Relaxed structures: TiTaAlN

One point defect at a time was put into TiTaAlN: N vacancy; Ti-on-Ta antisite. The perfect cell has 32 atoms. Its lattice was held, and the atoms relaxed.

TiTaAlN (P-6m2), relaxed in r2SCAN+SOC:
{"group": "P-6m2", "cell": {"a": 2.985, "c": 13.909}, "sites": [["Al", "1b", 0, 0, 0.5], ["Al", "1e", "2/3", "1/3", 0], ["N", "2h", "1/3", "2/3", 0.2574], ["Ta", "2g", 0, 0, 0.162], ["Ti", "2i", "2/3", "1/3", 0.3402]]}

A neutral N vacancy in TiTaAlN (P-6m2), 32-atom cell, relaxed in r2SCAN:
{"group": "P3m1", "cell": {"a": 5.974, "c": 13.905}, "sites": [["Al", "1b", "1/3", "2/3", 0.5005], ["Al", "1c", "2/3", "1/3", 0.0021], ["Al", "3d", 0.1671, 0.3341, 0.9997], ["Al", "3d", 0.3347, 0.1673, 0.5], ["N", "1a", 0, 0, 0.7426], ["N", "3d", 0.0006, 0.5003, 0.7426], ["N", "3d", 0.0008, 0.5004, 0.256], ["Ta", "1b", "1/3", "2/3", 0.1629], ["Ta", "1b", "1/3", "2/3", 0.8376], ["Ta", "3d", 0.3313, 0.1657, 0.1624], ["Ta", "3d", 0.3334, 0.1667, 0.8383], ["Ti", "1c", "2/3", "1/3", 0.3376], ["Ti", "1c", "2/3", "1/3", 0.6616], ["Ti", "3d", 0.1666, 0.3332, 0.66], ["Ti", "3d", 0.1697, 0.3395, 0.3403]]}

A neutral N vacancy in TiTaAlN (P-6m2), 32-atom cell, relaxed in PBEsol:
{"group": "P3m1", "cell": {"a": 5.965, "c": 13.785}, "sites": [["Al", "1a", 0, 0, 0.0021], ["Al", "1c", "2/3", "1/3", 0.5005], ["Al", "3d", 0.1663, 0.3327, 0.5], ["Al", "3d", 0.5003, 0.0006, 0.9996], ["N", "1b", "1/3", "2/3", 0.7426], ["N", "3d", 0.3339, 0.1669, 0.7426], ["N", "3d", 0.3339, 0.167, 0.2561], ["Ta", "1c", "2/3", "1/3", 0.1637], ["Ta", "1c", "2/3", "1/3", 0.8367], ["Ta", "3d", 0.1666, 0.3333, 0.8374], ["Ta", "3d", 0.1678, 0.3355, 0.163], ["Ti", "1a", 0, 0, 0.3371], ["Ti", "1a", 0, 0, 0.6622], ["Ti", "3d", 0.0002, 0.5001, 0.6608], ["Ti", "3d", 0.5031, 0.0061, 0.3398]]}

A neutral N vacancy in TiTaAlN (P-6m2), 32-atom cell, relaxed in r2SCAN+SOC:
{"group": "P3m1", "cell": {"a": 5.97, "c": 13.909}, "sites": [["Al", "1b", "1/3", "2/3", 0.5005], ["Al", "1c", "2/3", "1/3", 0.0021], ["Al", "3d", 0.167, 0.334, 0.9998], ["Al", "3d", 0.3347, 0.1673, 0.5], ["N", "1a", 0, 0, 0.7427], ["N", "3d", 0.0007, 0.5003, 0.7426], ["N", "3d", 0.0007, 0.5004, 0.2559], ["Ta", "1b", "1/3", "2/3", 0.1628], ["Ta", "1b", "1/3", "2/3", 0.8378], ["Ta", "3d", 0.3314, 0.1657, 0.1624], ["Ta", "3d", 0.3334, 0.1667, 0.8384], ["Ti", "1c", "2/3", "1/3", 0.3375], ["Ti", "1c", "2/3", "1/3", 0.6615], ["Ti", "3d", 0.1666, 0.3332, 0.66], ["Ti", "3d", 0.1697, 0.3394, 0.3402]]}

A neutral Ti-on-Ta antisite in TiTaAlN (P-6m2), 32-atom cell, relaxed in r2SCAN:
{"group": "P3m1", "cell": {"a": 5.974, "c": 13.905}, "sites": [["Al", "1a", 0, 0, 0.4996], ["Al", "1b", "1/3", "2/3", 0.0009], ["Al", "3d", 0.0001, 0.5, 0.4995], ["Al", "3d", 0.3299, 0.165, 0.0013], ["N", "1c", "2/3", "1/3", 0.257], ["N", "1c", "2/3", "1/3", 0.7428], ["N", "3d", 0.1655, 0.331, 0.2555], ["N", "3d", 0.1666, 0.3333, 0.7428], ["Ta", "1a", 0, 0, 0.8389], ["Ta", "3d", 0.0009, 0.5005, 0.1619], ["Ta", "3d", 0.5001, 0.0002, 0.8384], ["Ti", "1a", 0, 0, 0.1659], ["Ti", "1b", "1/3", "2/3", 0.3391], ["Ti", "1b", "1/3", "2/3", 0.66], ["Ti", "3d", 0.3323, 0.1662, 0.3389], ["Ti", "3d", 0.3333, 0.1666, 0.6602]]}

A neutral Ti-on-Ta antisite in TiTaAlN (P-6m2), 32-atom cell, relaxed in PBEsol:
{"group": "P3m1", "cell": {"a": 5.965, "c": 13.785}, "sites": [["Al", "1a", 0, 0, 0.4997], ["Al", "1b", "1/3", "2/3", 0.0008], ["Al", "3d", 0.0002, 0.5001, 0.4996], ["Al", "3d", 0.3298, 0.1649, 0.0013], ["N", "1c", "2/3", "1/3", 0.2569], ["N", "1c", "2/3", "1/3", 0.7428], ["N", "3d", 0.1653, 0.3305, 0.2555], ["N", "3d", 0.1666, 0.3333, 0.7429], ["Ta", "1a", 0, 0, 0.8379], ["Ta", "3d", 0.0009, 0.5004, 0.1627], ["Ta", "3d", 0.5001, 0.0002, 0.8374], ["Ti", "1a", 0, 0, 0.1667], ["Ti", "1b", "1/3", "2/3", 0.3383], ["Ti", "1b", "1/3", "2/3", 0.661], ["Ti", "3d", 0.3323, 0.1661, 0.3382], ["Ti", "3d", 0.3333, 0.1666, 0.6611]]}

A neutral Ti-on-Ta antisite in TiTaAlN (P-6m2), 32-atom cell, relaxed in r2SCAN+SOC:
{"group": "P3m1", "cell": {"a": 5.97, "c": 13.909}, "sites": [["Al", "1a", 0, 0, 0.4996], ["Al", "1b", "1/3", "2/3", 0.0009], ["Al", "3d", 0.0001, 0.5, 0.4995], ["Al", "3d", 0.33, 0.165, 0.0014], ["N", "1c", "2/3", "1/3", 0.257], ["N", "1c", "2/3", "1/3", 0.7429], ["N", "3d", 0.1655, 0.331, 0.2555], ["N", "3d", 0.1666, 0.3333, 0.7429], ["Ta", "1a", 0, 0, 0.839], ["Ta", "3d", 0.0009, 0.5005, 0.1618], ["Ta", "3d", 0.5001, 0.0002, 0.8385], ["Ti", "1a", 0, 0, 0.166], ["Ti", "1b", "1/3", "2/3", 0.3391], ["Ti", "1b", "1/3", "2/3", 0.66], ["Ti", "3d", 0.3324, 0.1662, 0.3388], ["Ti", "3d", 0.3333, 0.1666, 0.6601]]}
